Computed properties of Ti2Ta2CN (Cmm2)

This crystal was built from TiMoN (Cmmm; itself made from Ti2N by substitution) by replacing Mo by Ta, then making a 2 + 2 superlattice of N and C (001) planes ({001} on the underlying tetragonal axes).

Method
We optimised the atoms and lattice with plane-wave PBE in VASP, keeping the symmetry. For comparison we relaxed it with the machine-learned potential PET-OMat-S.

Computing times, on virtual CPUs of a shared server
Method | k-points | One run
PBE (VASP) | 6×6×5 | 3.5 min on 2 CPUs
PET-OMat-S | n/a | under 1 s on 1 CPU
One run is the wall time to compute the 12-atom cell from scratch, at fixed geometry with those k-points, plus any analysis of its bands, orbitals and charges, which differs between methods.

A machine-learned potential finds that this structure, once disturbed, distorts and gains at least 38 meV per atom. The density of states is a broadened average over interpolated bands, and can be 20% or more from the value at the Fermi level itself. The formation energy's elemental references include diamond-cubic C.

Structure
data_Ti2Ta2CN
_symmetry_space_group_name_H-M 'Cmm2'
_symmetry_Int_Tables_number 35
_cell_length_a 7.069
_cell_length_b 7.26
_cell_length_c 6.222
_cell_angle_alpha 90
_cell_angle_beta 90
_cell_angle_gamma 90
loop_
_atom_site_label
_atom_site_fract_x
_atom_site_fract_y
_atom_site_fract_z
C1 0 0.5 0.7504
N1 0 0.5 0.2495
N2 0 0 0.0013
C2 0 0 0.4989
Ti1 0.2972 0 0.0023
Ti2 0.2992 0 0.4976
Ta1 0 0.2075 0.7511
Ta2 0 0.2081 0.2489

Properties
Property | Method and value
Formation energy (eV/atom) | PBE gives −0.870, PET-OMat-S gives −0.876
Volume per atom (Å³) | PBE gives 13.30, PET-OMat-S gives 13.34
Bulk modulus (GPa) | PET-OMat-S gives 220
Density of states within 0.4 eV of E_F (states/eV per atom) | PBE gives 0.48

It has no band gap in PBE, and the states at the Fermi level are mainly Ti d and Ta d.

Stability
At 0 K, PET-OMat-S finds no imaginary vibration in a supercell of 48 atoms.